Monoclinic Ni2AgAl5 from first principles

The starting structure is that of Al (Fm-3m), with 1/8 of the Al replaced by Ag and 1/4 of the Al replaced by Ni in one ordered arrangement.

How was it computed?
VASP relaxed the cell in r2SCAN, with PBE PAW potentials (Al, Ni, Ag), a 500 eV cutoff, Gaussian smearing of 0.1 eV. A copy was also relaxed with the machine-learned potential SevenNet-l3i5.

Computing times, on virtual CPUs of a shared Intel Xeon server
Method | k-points | One run
r2SCAN (VASP) | 9×8×9 | not given
r2SCAN (GPAW) | 9×8×9 | 6.4 min on 8 CPUs
v2-sregTM (VASP) | 9×8×9 | not given
SevenNet-l3i5 | n/a | under 1 s on 1 CPU
PBEsol+DMFT (w2dynamics) | 8×8×6 | not given
One run is the wall time to compute the 8-atom cell from scratch, at fixed geometry with those k-points, plus any analysis of its bands, orbitals and charges, which differs between methods. DMFT's k-points and times are for primitive cells, which can have fewer atoms, and one run covers its bands and all the iterations of its loop.

The properties listed below are for a state with no moment on Ni. The density of states is a broadened average over interpolated bands, and can be 20% or more from the value at the Fermi level itself.

Where are the atoms?
The crystal is monoclinic, P2 (No. 3), with a = 4.642 Å, b = 5.289 Å, c = 4.732 Å, β = 106.3°. Its sites are Al 1a (0, 0.528, 0), 1c (1/2, 0.237, 0), 1b (0, 0.230, 1/2), 1d (1/2, 0.987, 1/2), 1d (1/2, 0.496, 1/2); Ni 1a (0, 0.040, 0), 1b (0, 0.733, 1/2); Ag 1c (1/2, 0.749, 0).

What does the calculation predict?
Property | r2SCAN | SevenNet-l3i5
Formation energy (eV/atom) | −0.212 | −0.251
Volume per atom (Å³) | 13.94 | 14.20
Bulk modulus (GPa) | n/a | 123
Density of states at E_F (states/eV per atom) | 0.30 | n/a

It has no band gap in r2SCAN. The force field EAM disagrees on the volume per atom, giving 15.47 Å³. Dynamical mean-field theory (PBEsol+DMFT in w2dynamics; U = 8.5 eV and J = 0.93 eV on Ni d) describes the paramagnet at 600 K. Such results depend on U and J. The paramagnet is a Fermi liquid. It has a mass enhancement of 1.1 and no large unscreened d moment.

What is known of its stability?
At 0 K, SevenNet-l3i5 finds no imaginary vibration in a supercell of 64 atoms.